Relaxed structures: ScInAl2N4

One point defect at a time was put into ScInAl2N4: N vacancy (next to 3 Al, 2 In and 1 Sc); In-on-Al antisite (site 1 of 2); Sc vacancy. The perfect cell has 32 atoms. Its lattice was held, and the atoms relaxed.

ScInAl2N4 (P2/m), relaxed in PBEsol (VASP):
{"group": "P2/m", "cell": {"a": 5.247, "b": 3.058, "c": 5.324, "beta": 109.21}, "sites": [["Al", "1b", 0, 0.5, 0], ["Al", "1d", 0.5, 0, 0], ["In", "1c", 0, 0, 0.5], ["N", "2m", 0.2478, 0, 0.2272], ["N", "2n", 0.2623, 0.5, 0.783], ["Sc", "1h", 0.5, 0.5, 0.5]]}

A neutral N vacancy (next to 3 Al, 2 In and 1 Sc) in ScInAl2N4 (P2/m), 32-atom cell, spin-polarized, relaxed in PBEsol (VASP):
31
Lattice="3.4964 0 5.0266 -5.2468 6.1158 0.0016 -5.2468 -6.1158 0.0016" pbc="T T T"
Al -5.206 -4.587 0.038
Al -7.849 -3.068 0.013
Al -2.602 0.01 0.012
N -7.018 -1.527 1.082
N -1.771 -1.531 1.08
N -4.327 0.011 1.115
N -1.739 1.529 1.13
N -4.327 3.047 1.115
N -4.327 -3.058 1.155
N -9.574 0 1.156
In -6.192 0.119 2.414
In -6.192 2.939 2.414
In -6.133 -3.028 2.504
Sc -3.512 -1.533 2.505
In -0.886 -0.03 2.502
Sc -3.512 4.591 2.505
Sc -3.535 -4.587 2.596
Sc -3.496 1.529 2.568
N -2.644 -3.047 3.942
N -5.273 -1.522 3.884
N -0.026 -1.536 3.882
N 2.603 -0.011 3.94
N 0.044 1.529 3.919
N -2.645 0.028 3.982
N -2.645 3.03 3.982
N -5.143 1.529 4.101
Al 0.79 -2.937 4.942
Al -4.456 -0.121 4.943
Al -1.76 -1.523 5.01
Al -1.592 1.529 4.973
Al -1.76 4.581 5.01

A neutral In-on-Al antisite (site 1 of 2) in ScInAl2N4 (P2/m), 32-atom cell, relaxed in PBEsol (VASP):
{"group": "C2/m", "cell": {"a": 10.494, "b": 12.232, "c": 6.123, "beta": 124.8}, "sites": [["Al", "2b", 0, 0.5, 0], ["Al", "4g", 0, 0.2527, 0], ["Al", "8j", 0.2472, 0.3734, 0], ["In", "2a", 0, 0, 0], ["In", "8j", 0.2488, 0.3741, 0.4965], ["N", "4i", 0.2414, 0.5, 0.2194], ["N", "4i", 0.2463, 0.5, 0.7717], ["N", "8j", 0.0099, 0.376, 0.7764], ["N", "8j", 0.0113, 0.1325, 0.7609], ["N", "8j", 0.2382, 0.2483, 0.2159], ["Sc", "2c", 0, 0, 0.5], ["Sc", "2d", 0, 0.5, 0.5], ["Sc", "4h", 0, 0.2526, 0.5]]}

A neutral Sc vacancy in ScInAl2N4 (P2/m), 32-atom cell, spin-polarized, relaxed in PBEsol (VASP):
{"group": "C2/m", "cell": {"a": 10.494, "b": 12.232, "c": 6.123, "beta": 124.8}, "sites": [["Al", "2a", 0, 0, 0], ["Al", "2b", 0, 0.5, 0], ["Al", "4g", 0, 0.2558, 0], ["Al", "8j", 0.2441, 0.1218, 0.9918], ["In", "8j", 0.2395, 0.1211, 0.4984], ["N", "4i", 0.2264, 0.5, 0.1965], ["N", "4i", 0.2396, 0, 0.2188], ["N", "8j", 0.0065, 0.3747, 0.7663], ["N", "8j", 0.0127, 0.1309, 0.7925], ["N", "8j", 0.2424, 0.2523, 0.2188], ["Sc", "2d", 0, 0.5, 0.5], ["Sc", "4h", 0, 0.2458, 0.5]]}
